Relaxed structures: Au5In

In Au5In, every In atom was replaced by Sn or Bi. Each began in the structure of Au5In, and the atoms and the lattice relaxed within its symmetry.

Au5In (P2/m), relaxed in PBEsol (our DFT code):
{"group": "P2/m", "cell": {"a": 4.125, "b": 4.158, "c": 6.464, "beta": 107.73}, "sites": [["Au", "1a", 0, 0, 0], ["Au", "2m", 0.3305, 0, 0.662], ["Au", "2n", 0.1655, 0.5, 0.3304], ["In", "1e", 0.5, 0.5, 0]]}

Au5In (P2/m), relaxed in LDA (VASP):
{"group": "P2/m", "cell": {"a": 4.092, "b": 4.125, "c": 6.421, "beta": 107.71}, "sites": [["Au", "1a", 0, 0, 0], ["Au", "2m", 0.3305, 0, 0.662], ["Au", "2n", 0.1654, 0.5, 0.3302], ["In", "1e", 0.5, 0.5, 0]]}

Au5In (P2/m), relaxed in BEEF-vdW (VASP):
{"group": "P2/m", "cell": {"a": 4.252, "b": 4.283, "c": 6.677, "beta": 107.78}, "sites": [["Au", "1a", 0, 0, 0], ["Au", "2m", 0.3304, 0, 0.662], ["Au", "2n", 0.1659, 0.5, 0.3312], ["In", "1e", 0.5, 0.5, 0]]}

Au5In (P2/m), relaxed in HSE12 (our DFT code):
{"group": "P2/m", "cell": {"a": 4.153, "b": 4.143, "c": 6.601, "beta": 107.15}, "sites": [["Au", "1a", 0, 0, 0], ["Au", "2m", 0.33, 0, 0.6613], ["Au", "2n", 0.1649, 0.5, 0.3292], ["In", "1e", 0.5, 0.5, 0]]}

Au5Sn (P2/m), relaxed in PBEsol (our DFT code):
{"group": "P2/m", "cell": {"a": 4.221, "b": 4.186, "c": 6.405, "beta": 108.28}, "sites": [["Au", "1a", 0, 0, 0], ["Au", "2m", 0.3276, 0, 0.6591], ["Au", "2n", 0.1673, 0.5, 0.3322], ["Sn", "1e", 0.5, 0.5, 0]]}

Au5Sn (P2/m), relaxed in r2SCAN (our DFT code):
{"group": "P2/m", "cell": {"a": 4.276, "b": 4.233, "c": 6.433, "beta": 108.25}, "sites": [["Au", "1a", 0, 0, 0], ["Au", "2m", 0.327, 0, 0.659], ["Au", "2n", 0.1674, 0.5, 0.3317], ["Sn", "1e", 0.5, 0.5, 0]]}

Au5Bi (P2/m), relaxed in LDA (VASP):
{"group": "P2/m", "cell": {"a": 4.403, "b": 4.068, "c": 6.551, "beta": 109.12}, "sites": [["Au", "1a", 0, 0, 0], ["Au", "2m", 0.3223, 0, 0.6468], ["Au", "2n", 0.1684, 0.5, 0.3364], ["Bi", "1e", 0.5, 0.5, 0]]}

Au5Bi (P2/m), relaxed in BEEF-vdW (VASP):
{"group": "P2/m", "cell": {"a": 4.575, "b": 4.343, "c": 6.652, "beta": 110.07}, "sites": [["Au", "1a", 0, 0, 0], ["Au", "2m", 0.3254, 0, 0.6501], ["Au", "2n", 0.169, 0.5, 0.3392], ["Bi", "1e", 0.5, 0.5, 0]]}

Au5Bi (P2/m), relaxed in r2SCAN (our DFT code):
{"group": "P2/m", "cell": {"a": 4.561, "b": 4.164, "c": 6.538, "beta": 109.5}, "sites": [["Au", "1a", 0, 0, 0], ["Au", "2m", 0.3204, 0, 0.6439], ["Au", "2n", 0.1657, 0.5, 0.3336], ["Bi", "1e", 0.5, 0.5, 0]]}

Au5Bi (P2/m), relaxed in HSE06 (our DFT code) (doubtful: it relaxed to a cell whose proportions differ from the given one's by over 8%):
{"group": "P2/m", "cell": {"a": 4.234, "b": 4.267, "c": 6.797, "beta": 108.03}, "sites": [["Au", "1a", 0, 0, 0], ["Au", "2m", 0.3276, 0, 0.656], ["Au", "2n", 0.1735, 0.5, 0.3469], ["Bi", "1e", 0.5, 0.5, 0]]}

Au5Bi (P2/m), relaxed in HSE12 (our DFT code) (doubtful: it relaxed to a cell whose proportions differ from the given one's by over 8%):
{"group": "P2/m", "cell": {"a": 4.223, "b": 4.273, "c": 6.799, "beta": 108.06}, "sites": [["Au", "1a", 0, 0, 0], ["Au", "2m", 0.3279, 0, 0.6562], ["Au", "2n", 0.1734, 0.5, 0.347], ["Bi", "1e", 0.5, 0.5, 0]]}

Au5Bi (P2/m), relaxed in WC (SIESTA):
{"group": "P2/m", "cell": {"a": 4.329, "b": 4.183, "c": 6.609, "beta": 108.99}, "sites": [["Au", "1a", 0, 0, 0], ["Au", "2m", 0.3263, 0, 0.6526], ["Au", "2n", 0.1708, 0.5, 0.3422], ["Bi", "1e", 0.5, 0.5, 0]]}
